Relaxed structures: Co5Al4Ge

In Co5Al4Ge, every Co atom was replaced by Fe or Ni. Each began in the structure of Co5Al4Ge, and the atoms and the lattice relaxed within its symmetry.

Co5Al4Ge (P4/mmm), spin-polarized, relaxed in MS-B86bl (VASP):
{"group": "P4/mmm", "cell": {"a": 2.848, "c": 14.225}, "sites": [["Al", "2h", 0.5, 0.5, 0.1004], ["Al", "2h", 0.5, 0.5, 0.2986], ["Co", "1a", 0, 0, 0], ["Co", "2g", 0, 0, 0.1993], ["Co", "2g", 0, 0, 0.403], ["Ge", "1d", 0.5, 0.5, 0.5]]}

Fe5Al4Ge (P4/mmm), spin-polarized, relaxed in r2SCAN (our DFT code) (doubtful):
{"group": "P4/mmm", "cell": {"a": 2.838, "c": 14.827}, "sites": [["Al", "2h", 0.5, 0.5, 0.0919], ["Al", "2h", 0.5, 0.5, 0.3117], ["Fe", "1a", 0, 0, 0], ["Fe", "2g", 0, 0, 0.2029], ["Fe", "2g", 0, 0, 0.4077], ["Ge", "1d", 0.5, 0.5, 0.5]]}

Ni5Al4Ge (P4/mmm), relaxed in LDA (VASP):
{"group": "P4/mmm", "cell": {"a": 2.872, "c": 14.016}, "sites": [["Al", "2h", 0.5, 0.5, 0.0995], ["Al", "2h", 0.5, 0.5, 0.2979], ["Ge", "1d", 0.5, 0.5, 0.5], ["Ni", "1a", 0, 0, 0], ["Ni", "2g", 0, 0, 0.1995], ["Ni", "2g", 0, 0, 0.3992]]}

Ni5Al4Ge (P4/mmm), relaxed in r2SCAN (our DFT code):
{"group": "P4/mmm", "cell": {"a": 2.899, "c": 14.112}, "sites": [["Al", "2h", 0.5, 0.5, 0.0997], ["Al", "2h", 0.5, 0.5, 0.2985], ["Ge", "1d", 0.5, 0.5, 0.5], ["Ni", "1a", 0, 0, 0], ["Ni", "2g", 0, 0, 0.1999], ["Ni", "2g", 0, 0, 0.4006]]}

Ni5Al4Ge (P4/mmm), relaxed in MS-B86bl (VASP):
{"group": "P4/mmm", "cell": {"a": 2.91, "c": 14.167}, "sites": [["Al", "2h", 0.5, 0.5, 0.0998], ["Al", "2h", 0.5, 0.5, 0.2988], ["Ge", "1d", 0.5, 0.5, 0.5], ["Ni", "1a", 0, 0, 0], ["Ni", "2g", 0, 0, 0.1998], ["Ni", "2g", 0, 0, 0.4005]]}

Ni5Al4Ge (P4/mmm), relaxed in HSE06 (our DFT code):
{"group": "P4/mmm", "cell": {"a": 2.899, "c": 14.093}, "sites": [["Al", "2h", 0.5, 0.5, 0.0999], ["Al", "2h", 0.5, 0.5, 0.2989], ["Ge", "1d", 0.5, 0.5, 0.5], ["Ni", "1a", 0, 0, 0], ["Ni", "2g", 0, 0, 0.2002], ["Ni", "2g", 0, 0, 0.4019]]}
